Relaxed structures: PbSe

In PbSe, one Se atom in 12 was replaced by As or Sb. All runs used one cell of 24 atoms, in which the atoms and the lattice relaxed.

As substituting for Se in PbSe (Cmcm), 1 in 12, spin-polarized, relaxed in rev-vdW-DF2 (VASP):
{"group": "Imm2", "cell": {"a": 8.916, "b": 12.777, "c": 12.006}, "sites": [["As", "2a", 0, 0, 0.9911], ["Pb", "2a", 0, 0, 0.231], ["Pb", "2b", 0, 0.5, 0.7467], ["Pb", "4c", 0.2453, 0, 0.4999], ["Pb", "4d", 0, 0.1652, 0.7478], ["Pb", "4d", 0, 0.334, 0.2486], ["Pb", "8e", 0.2449, 0.164, 0.0084], ["Se", "2b", 0, 0.5, 0.5087], ["Se", "4c", 0.2497, 0, 0.7381], ["Se", "4d", 0, 0.1671, 0.5083], ["Se", "4d", 0, 0.3334, 0.0102], ["Se", "8e", 0.2499, 0.1669, 0.2458]]}

Sb substituting for Se in PbSe (Cmcm), 1 in 12, relaxed in rev-vdW-DF2 (VASP):
{"group": "Imm2", "cell": {"a": 8.982, "b": 12.796, "c": 12.103}, "sites": [["Pb", "2a", 0, 0, 0.2376], ["Pb", "2b", 0, 0.5, 0.7463], ["Pb", "4c", 0.2481, 0.5, 0.0015], ["Pb", "4d", 0, 0.1639, 0.7481], ["Pb", "4d", 0, 0.3338, 0.2465], ["Pb", "8e", 0.2441, 0.33, 0.5111], ["Sb", "2a", 0, 0, 0.9817], ["Se", "2b", 0, 0.5, 0.5096], ["Se", "4c", 0.2478, 0.5, 0.2364], ["Se", "4d", 0, 0.1612, 0.5059], ["Se", "4d", 0, 0.331, 0.0097], ["Se", "8e", 0.249, 0.3326, 0.7461]]}
